Relaxed structures: Ni3Sn

In Ni3Sn, every Sn atom was replaced by Fe, Ga, Sb or Bi. Each began in the structure of Ni3Sn, and the atoms and the lattice relaxed within its symmetry.

Ni3Sn (I4/mmm), relaxed in PBEsol (our DFT code):
{"group": "I4/mmm", "cell": {"a": 3.752, "c": 7.072}, "sites": [["Ni", "2a", 0, 0, 0], ["Ni", "4d", 0, 0.5, 0.25], ["Sn", "2b", 0, 0, 0.5]]}

Ni3Sn (I4/mmm), relaxed in OFR2 (VASP):
{"group": "I4/mmm", "cell": {"a": 3.753, "c": 7.068}, "sites": [["Ni", "2a", 0, 0, 0], ["Ni", "4d", 0, 0.5, 0.25], ["Sn", "2b", 0, 0, 0.5]]}

Ni3Sn (I4/mmm), relaxed in HSE06 (our DFT code):
{"group": "I4/mmm", "cell": {"a": 3.79, "c": 6.973}, "sites": [["Ni", "2a", 0, 0, 0], ["Ni", "4d", 0, 0.5, 0.25], ["Sn", "2b", 0, 0, 0.5]]}

Ni3Fe (I4/mmm), spin-polarized, relaxed in OFR2 (VASP):
{"group": "I4/mmm", "cell": {"a": 3.49, "c": 6.978}, "sites": [["Fe", "2b", 0, 0, 0.5], ["Ni", "2a", 0, 0, 0], ["Ni", "4d", 0, 0.5, 0.25]]}

Ni3Ga (I4/mmm), relaxed in PBEsol (our DFT code):
{"group": "I4/mmm", "cell": {"a": 3.622, "c": 6.699}, "sites": [["Ga", "2b", 0, 0, 0.5], ["Ni", "2a", 0, 0, 0], ["Ni", "4d", 0, 0.5, 0.25]]}

Ni3Ga (I4/mmm), relaxed in OFR2 (VASP):
{"group": "I4/mmm", "cell": {"a": 3.621, "c": 6.686}, "sites": [["Ga", "2b", 0, 0, 0.5], ["Ni", "2a", 0, 0, 0], ["Ni", "4d", 0, 0.5, 0.25]]}

Ni3Sb (I4/mmm), relaxed in PBEsol (our DFT code):
{"group": "I4/mmm", "cell": {"a": 3.71, "c": 7.222}, "sites": [["Ni", "2a", 0, 0, 0], ["Ni", "4d", 0, 0.5, 0.25], ["Sb", "2b", 0, 0, 0.5]]}

Ni3Sb (I4/mmm), relaxed in OFR2 (VASP):
{"group": "I4/mmm", "cell": {"a": 3.714, "c": 7.223}, "sites": [["Ni", "2a", 0, 0, 0], ["Ni", "4d", 0, 0.5, 0.25], ["Sb", "2b", 0, 0, 0.5]]}

Ni3Sb (I4/mmm), relaxed in HSE06 (our DFT code):
{"group": "I4/mmm", "cell": {"a": 3.8, "c": 6.908}, "sites": [["Ni", "2a", 0, 0, 0], ["Ni", "4d", 0, 0.5, 0.25], ["Sb", "2b", 0, 0, 0.5]]}

Ni3Bi (I4/mmm), relaxed in OFR2 (VASP):
{"group": "I4/mmm", "cell": {"a": 3.796, "c": 7.448}, "sites": [["Bi", "2b", 0, 0, 0.5], ["Ni", "2a", 0, 0, 0], ["Ni", "4d", 0, 0.5, 0.25]]}

Ni3Bi (I4/mmm), relaxed in HSE06 (our DFT code) (doubtful: it relaxed to a cell whose proportions differ from the given one's by over 8%):
{"group": "I4/mmm", "cell": {"a": 3.923, "c": 6.967}, "sites": [["Bi", "2b", 0, 0, 0.5], ["Ni", "2a", 0, 0, 0], ["Ni", "4d", 0, 0.5, 0.25]]}

Ni3Fe (I4/mmm), held on the lattice of Ni3Sn, spin-polarized, relaxed in PBEsol (our DFT code):
{"group": "I4/mmm", "cell": {"a": 3.752, "c": 7.072}, "sites": [["Fe", "2b", 0, 0, 0.5], ["Ni", "2a", 0, 0, 0], ["Ni", "4d", 0, 0.5, 0.25]]}

Ni3Fe (I4/mmm), held on the lattice of Ni3Sn, spin-polarized, relaxed in r2SCAN (our DFT code):
{"group": "I4/mmm", "cell": {"a": 3.774, "c": 7.054}, "sites": [["Fe", "2b", 0, 0, 0.5], ["Ni", "2a", 0, 0, 0], ["Ni", "4d", 0, 0.5, 0.25]]}

Ni3Fe (I4/mmm), held on the lattice of Ni3Sn, spin-polarized, relaxed in OFR2 (VASP):
{"group": "I4/mmm", "cell": {"a": 3.753, "c": 7.068}, "sites": [["Fe", "2b", 0, 0, 0.5], ["Ni", "2a", 0, 0, 0], ["Ni", "4d", 0, 0.5, 0.25]]}

Ni3Fe (I4/mmm), held on the lattice of Ni3Sn, spin-polarized, relaxed in HSE06 (our DFT code):
{"group": "I4/mmm", "cell": {"a": 3.79, "c": 6.973}, "sites": [["Fe", "2b", 0, 0, 0.5], ["Ni", "2a", 0, 0, 0], ["Ni", "4d", 0, 0.5, 0.25]]}
